Computed properties of MnCuCdIn (P4mm)

This crystal was built from MnCuCdAl (P4mm; itself made from Al2MnCu by substitution) by replacing Al by In.

How was it computed?
VASP relaxed the cell in PBEsol, with PBE PAW potentials (Mn_pv, Cu, Cd, In_d), a 500 eV cutoff, Gaussian smearing of 0.1 eV. That geometry also served for r2SCAN (GPAW).

Computing times, on virtual CPUs of a shared AMD EPYC server
Method | k-points | One run
PBEsol (VASP) | 13×13×5 | not given
r2SCAN (GPAW) | 13×13×5 | 3.2 min on 8 CPUs
One run is the wall time to compute the 4-atom cell from scratch, at fixed geometry with those k-points, plus any analysis of its bands, orbitals and charges, which differs between methods.

The formation energy's elemental references include antiferromagnetic fcc Mn. The density of states is a broadened average over interpolated bands, and can be 20% or more from the value at the Fermi level itself. Bulk MnCuCdIn (MnCuCdIn) was computed with parallel spins. At its relaxed geometry under PBEsol, one antiparallel start ends about 215 meV per magnetic atom higher, and no other order was tried.

What does the calculation predict?
Formation energy (eV/atom): PBEsol gives 0.173
Spin moment per atom (μB): PBEsol gives 0.82, r2SCAN gives 0.90
Volume per atom (Å³): PBEsol gives 16.25
Density of states within 0.4 eV of E_F (states/eV per atom): PBEsol gives 0.50, r2SCAN gives 0.40

It has no band gap in PBEsol, and the states at the Fermi level are mainly Mn d. The machine-learned potential SevenNet-l3i5 has no result, as it relaxes the crystal to another structure.

What is known of its stability?
In PBEsol it is unstable against its elements.

Where are the atoms?
The crystal is tetragonal, P4mm (No. 99), with a = 3.032 Å, c = 7.068 Å. Its sites are In 1a (0, 0, 0.243); Mn 1b (1/2, 1/2, 0.500); Cu 1b (1/2, 1/2, 0.999); Cd 1a (0, 0, 0.758).